Relaxed structures from a DFT study of Zn on Mg's site in MgO (Fm-3m)

They can include metastable forms and reference structures, such as a clean host or a free molecule. Learned potentials proposed many of the starting structures, and made any amorphous part.

A periodic cell (Mg38O39Zn), relaxed in DD-RSH-CAM:
78
Lattice="-6.306 4.204 6.306 -6.306 -6.306 4.204 6.306 4.204 6.306" pbc="T T T"
O -2.101 -2.101 2.096
Mg -2.103 -0.001 2.1
O 0.001 -0.001 2.115
Mg -4.203 -4.203 4.199
O -4.199 -2.1 4.198
Mg -2.1 -2.103 4.199
Mg -4.203 0 4.201
O -2.103 -0.001 4.203
Mg 0.001 0.001 4.204
O -4.204 2.103 4.202
Mg -2.099 2.1 4.2
O 0.001 2.102 4.203
Mg 2.101 2.099 4.2
Mg -6.304 -4.203 6.304
O -4.202 -4.209 6.299
O -6.305 -2.099 6.302
Mg -4.203 -2.106 6.3
O -2.103 -2.105 6.3
Mg -6.305 -0.006 6.303
O -4.201 -0.004 6.303
Mg -2.101 -0.004 6.303
O 0.001 -0.003 6.298
O -6.305 2.083 6.302
Mg -4.202 2.099 6.303
O -2.1 2.098 6.303
Mg 0.001 2.098 6.303
O 2.1 2.098 6.302
O 0.002 4.201 6.302
Mg 2.096 4.201 6.301
O 4.186 4.202 6.303
O -8.406 -2.104 8.401
Mg -6.306 -2.105 8.402
O -4.206 -2.106 8.402
Mg -2.104 -2.105 8.403
Mg -8.404 -0.002 8.403
O -6.303 -0.004 8.404
Mg -4.202 -0.004 8.404
O -2.098 -0.004 8.406
Mg 0.003 0 8.402
Mg -6.306 2.099 8.406
O -4.205 2.102 8.402
Mg -2.1 2.101 8.404
O 0 2.103 8.402
Mg 2.101 2.102 8.403
Mg -4.202 4.203 8.405
O -2.1 4.203 8.404
Mg 0 4.203 8.405
O 2.1 4.204 8.406
O -10.489 -2.103 10.505
Mg -8.398 -2.104 10.505
O -8.407 0 10.504
Mg -6.307 -0.002 10.504
O -4.207 0 10.505
Mg -2.104 -0.001 10.505
O -0.001 0.016 10.505
O -6.302 2.1 10.509
Mg -4.2 2.101 10.505
O -2.101 2.101 10.505
Mg 0.003 2.105 10.504
O -4.202 4.202 10.507
Mg -2.102 4.202 10.506
O 0.001 4.199 10.505
O -2.1 6.305 10.508
Mg 0 6.302 10.504
Mg -8.404 -0.002 12.606
O -6.303 -0.003 12.605
Mg -4.203 -0.002 12.607
O -2.099 -0.004 12.605
Mg -6.306 2.098 12.603
O -4.202 2.099 12.605
Mg -2.101 2.099 12.606
Mg -4.202 4.201 12.607
O -2.102 4.2 12.608
Mg -2.104 6.303 12.609
O -6.306 2.099 14.692
Mg -4.202 2.1 14.708
O -4.202 4.2 14.711
Zn -6.305 2.101 16.812

A periodic cell (Mg38O39Zn, charge -1, net moment 1 μB), relaxed in DD-RSH-CAM:
78
Lattice="-6.306 4.204 6.306 -6.306 -6.306 4.204 6.306 4.204 6.306" pbc="T T T"
O -2.103 -2.107 2.093
Mg -2.107 -0.003 2.091
O -0.004 0 2.16
Mg -4.206 -4.21 4.194
O -4.2 -2.099 4.193
Mg -2.106 -2.102 4.192
Mg -4.202 -0.003 4.199
O -2.109 -0.001 4.202
Mg -0.001 0.001 4.204
O -4.205 2.095 4.194
Mg -2.103 2.098 4.198
O -0.001 2.11 4.202
Mg 2.1 2.101 4.197
Mg -6.309 -4.205 6.292
O -4.206 -4.206 6.298
O -6.307 -2.093 6.3
Mg -4.203 -2.108 6.294
O -2.11 -2.107 6.287
Mg -6.307 -0.014 6.304
O -4.198 -0.014 6.3
Mg -2.104 -0.007 6.298
O 0 0.002 6.284
O -6.31 2.026 6.302
Mg -4.208 2.097 6.298
O -2.096 2.091 6.3
Mg -0.005 2.096 6.297
O 2.086 2.091 6.299
O -4.137 4.199 6.298
O -8.401 -2.108 8.393
Mg -6.31 -2.106 8.395
O -4.219 -2.105 8.391
Mg -2.106 -2.107 8.399
Mg -8.41 -0.007 8.399
O -6.31 -0.012 8.412
Mg -4.21 -0.004 8.399
O -2.107 -0.003 8.398
Mg -0.004 -0.008 8.397
Mg -6.306 2.101 8.402
O -4.202 2.099 8.399
Mg -2.101 2.101 8.4
O 0 2.106 8.387
Mg 2.101 2.099 8.399
Mg -4.207 4.202 8.399
O -2.095 4.203 8.408
Mg -0.004 4.201 8.404
O 2.087 4.2 8.408
Mg -8.397 -2.106 10.502
O -6.309 -2.104 10.501
Mg -4.221 -2.104 10.501
O -2.174 -2.105 10.5
O -8.399 0.004 10.5
Mg -6.308 0.002 10.501
O -4.218 0.006 10.499
Mg -2.105 -0.003 10.5
O -0.002 0.066 10.497
O -6.309 2.095 10.514
Mg -4.206 2.104 10.498
O -2.111 2.109 10.5
Mg -0.003 2.106 10.495
O -4.198 4.205 10.511
Mg -2.104 4.204 10.505
O 0 4.185 10.498
O -2.105 6.302 10.5
Mg -0.002 6.298 10.506
Mg -8.41 -0.003 12.601
O -6.309 -0.015 12.596
Mg -4.208 -0.005 12.6
O -2.106 -0.002 12.605
Mg -6.307 2.094 12.593
O -4.198 2.095 12.594
Mg -2.105 2.096 12.601
Mg -4.203 4.197 12.607
O -2.109 4.191 12.605
Mg -2.107 6.303 12.603
O -6.31 2.094 14.637
Mg -4.207 2.095 14.706
O -4.206 4.2 14.705
Zn -6.308 2.098 16.807

A periodic cell (Mg38O39Zn, charge -2), relaxed in DD-RSH-CAM:
78
Lattice="-6.306 4.204 6.306 -6.306 -6.306 4.204 6.306 4.204 6.306" pbc="T T T"
O -2.105 -2.104 2.098
Mg -2.083 0.004 2.075
O 0 0.006 2.343
Mg -4.22 -4.228 4.196
O -4.184 -2.076 4.191
Mg -2.11 -2.094 4.189
Mg -4.197 0.008 4.21
O -2.123 0.006 4.227
O -4.196 2.098 4.196
Mg -2.095 2.1 4.207
O 0.002 2.131 4.227
Mg 2.098 2.099 4.207
Mg 0.002 0.014 4.259
Mg -6.307 -4.226 6.271
O -4.198 -4.204 6.305
O -6.303 -2.086 6.315
Mg -4.196 -2.114 6.291
O -2.121 -2.112 6.274
Mg -6.305 -0.062 6.316
O -4.18 -0.03 6.31
Mg -2.106 -0.012 6.312
O 0.002 0.01 6.283
O -6.306 1.851 6.311
Mg -4.223 2.122 6.305
O -2.072 2.074 6.307
Mg 0 2.085 6.311
O 2.072 2.075 6.308
O -3.948 4.202 6.302
Mg -2.031 4.202 6.302
O -8.377 -2.109 8.377
Mg -6.304 -2.113 8.389
O -4.231 -2.11 8.377
Mg -2.081 -2.108 8.426
Mg -8.404 -0.007 8.404
O -6.307 -0.029 8.433
Mg -4.21 -0.009 8.403
O -2.11 0 8.402
Mg -0.001 -0.032 8.425
Mg -6.303 2.13 8.383
O -4.194 2.098 8.405
Mg -2.093 2.107 8.403
O 0.004 2.127 8.374
Mg 2.101 2.106 8.404
Mg -4.223 4.206 8.381
O -2.073 4.207 8.431
Mg 0 4.211 8.418
O 2.072 4.207 8.43
O -6.305 -2.104 10.505
Mg -4.272 -2.103 10.505
O -2.355 -2.104 10.505
O -8.375 0.024 10.5
Mg -6.303 0.014 10.496
O -4.23 0.024 10.499
Mg -2.08 -0.024 10.502
O 0.003 0.247 10.497
O -6.309 2.089 10.525
Mg -4.201 2.11 10.496
O -2.127 2.128 10.496
Mg -0.002 2.16 10.491
O -4.18 4.209 10.533
Mg -2.106 4.212 10.517
O 0.002 4.183 10.491
O -2.107 6.302 10.503
Mg 0.002 6.323 10.537
Mg -6.303 2.084 12.549
Mg -8.403 -0.002 12.6
O -6.307 -0.033 12.581
Mg -4.21 -0.001 12.6
O -2.109 0.001 12.61
O -4.179 2.093 12.581
Mg -2.105 2.091 12.597
Mg -4.197 4.193 12.618
O -2.123 4.175 12.617
Mg -2.083 6.326 12.611
Zn 0.001 8.406 12.608
O -6.304 2.092 14.465
Mg -4.221 2.095 14.733
O -4.198 4.203 14.708

A periodic cell (Mg38O39Zn, charge +1, net moment 1 μB), relaxed in DD-RSH-CAM:
78
Lattice="-6.306 4.204 6.306 -6.306 -6.306 4.204 6.306 4.204 6.306" pbc="T T T"
O -2.098 -2.103 2.094
Mg -2.106 0.002 2.096
O 0 0.017 2.084
Mg -4.122 -4.206 4.198
O -4.233 -2.118 4.196
Mg -2.095 -2.096 4.195
Mg -4.187 0.018 4.197
O -2.101 -0.001 4.196
Mg 0.002 -0.002 4.212
O -4.203 2.109 4.206
Mg -2.105 2.104 4.205
O 0.002 2.104 4.208
Mg 2.109 2.105 4.205
O -4.21 -4.206 6.291
O -6.305 -2.119 6.271
Mg -4.2 -2.108 6.298
O -2.099 -2.104 6.296
Mg -6.306 -0.004 6.314
O -4.203 -0.008 6.298
Mg -2.109 -0.007 6.296
O 0.001 -0.004 6.292
O -6.305 2.046 6.305
Mg -4.188 2.084 6.304
O -2.101 2.099 6.307
Mg 0.001 2.102 6.298
O 2.102 2.098 6.306
Zn -6.306 4.038 6.302
Mg -2.082 4.196 6.303
O 0.001 4.197 6.309
Mg 2.085 4.196 6.303
Mg -6.305 -4.206 6.38
Mg 0.002 -0.006 8.324
O -8.405 -2.106 8.404
Mg -6.306 -2.098 8.415
O -4.208 -2.105 8.404
Mg -2.107 -2.101 8.402
Mg -8.399 -0.007 8.395
O -6.304 -0.01 8.4
Mg -4.208 -0.006 8.397
O -2.093 -0.005 8.411
Mg -6.304 2.083 8.417
O -4.204 2.102 8.4
Mg -2.099 2.097 8.406
O 0.002 2.082 8.434
Mg 2.104 2.097 8.405
Mg -4.201 4.207 8.403
O -2.1 4.205 8.404
Mg 0 4.221 8.389
O 2.099 4.205 8.404
O -10.516 -2.086 10.506
O -2.094 -2.089 10.506
O -8.397 -0.001 10.504
Mg -6.305 -0.001 10.503
O -4.213 0 10.505
Mg -2.182 -0.005 10.505
O 0.001 -0.003 10.504
O -6.305 2.106 10.497
Mg -4.209 2.108 10.501
O -2.071 2.083 10.504
Mg 0.001 2.27 10.502
O -4.201 4.204 10.502
Mg -2.115 4.22 10.503
O 0.002 4.237 10.5
O -2.099 6.311 10.511
Mg 0.002 6.297 10.493
Mg -8.401 0.004 12.613
O -6.305 0.005 12.608
Mg -4.207 0.003 12.614
O -2.093 -0.002 12.599
Mg -6.305 2.093 12.587
O -4.205 2.099 12.602
Mg -2.104 2.095 12.605
Mg -4.196 4.196 12.603
O -2.102 4.194 12.603
Mg -2.117 6.286 12.61
O -6.306 2.116 14.721
Mg -4.2 2.104 14.707
O -4.209 4.199 14.718

A periodic cell (Mg38O39Zn, charge +1, net moment 1 μB), relaxed in HSE06:
78
Lattice="-6.306 4.204 6.306 -6.306 -6.306 4.204 6.306 4.204 6.306" pbc="T T T"
O -2.096 -2.099 2.093
Mg -2.113 -0.002 2.106
O 0.001 -0.003 2.091
Mg -4.17 -4.208 4.198
O -4.219 -2.112 4.2
Mg -2.104 -2.102 4.201
Mg -4.202 0.006 4.201
O -2.102 -0.002 4.199
Mg 0.002 -0.003 4.222
O -4.209 2.107 4.206
Mg -2.101 2.1 4.2
O 0.001 2.091 4.203
Mg 2.104 2.1 4.2
Mg -6.306 -4.211 6.331
O -4.208 -4.214 6.295
O -6.304 -2.127 6.285
Mg -4.198 -2.116 6.303
O -2.102 -2.101 6.303
Mg -6.305 -0.064 6.304
O -4.222 0.008 6.3
Mg -2.103 -0.002 6.301
O 0.001 -0.007 6.304
Mg -4.17 2.103 6.302
O -2.095 2.101 6.303
Mg 0.001 2.098 6.305
O 2.097 2.101 6.303
O -6.305 2.178 6.304
Mg -2.076 4.203 6.303
O 4.202 4.202 6.301
O -8.403 -2.102 8.404
Mg -6.305 -2.114 8.404
O -4.206 -2.102 8.404
Mg -2.113 -2.102 8.396
Mg -8.407 0.001 8.402
O -6.306 0.01 8.383
Mg -4.205 0.001 8.402
O -2.099 -0.005 8.407
Mg 0 -0.003 8.374
Mg -6.304 2.103 8.434
O -4.206 2.105 8.399
Mg -2.1 2.099 8.402
O 0.002 2.092 8.422
Mg 2.104 2.099 8.402
Mg -4.19 4.202 8.412
O -2.097 4.201 8.407
Mg 0.001 4.208 8.403
O 2.099 4.201 8.406
O -10.507 -2.104 10.505
O -6.306 -2.104 10.503
Mg -4.229 -2.103 10.507
Zn 0.001 -2.1 10.504
O 0.002 -0.059 10.504
O -8.401 -0.003 10.501
Mg -6.304 0 10.507
O -4.207 -0.003 10.501
Mg -2.132 -0.004 10.504
O -6.306 2.103 10.504
Mg -4.203 2.102 10.507
O -2.087 2.091 10.507
Mg 0 2.137 10.501
O -4.201 4.202 10.505
Mg -2.101 4.21 10.507
O 0.002 4.226 10.526
O -2.095 6.311 10.512
Mg 0.001 6.312 10.477
Mg -8.406 -0.003 12.606
O -6.306 0.004 12.607
Mg -4.206 -0.003 12.606
O -2.098 -0.01 12.601
Mg -6.304 2.098 12.582
O -4.2 2.103 12.609
Mg -2.105 2.088 12.609
Mg -4.201 4.202 12.607
O -2.082 4.212 12.606
Mg -2.134 6.307 12.608
O -6.305 2.101 14.713
Mg -4.19 2.102 14.702
O -4.207 4.199 14.713
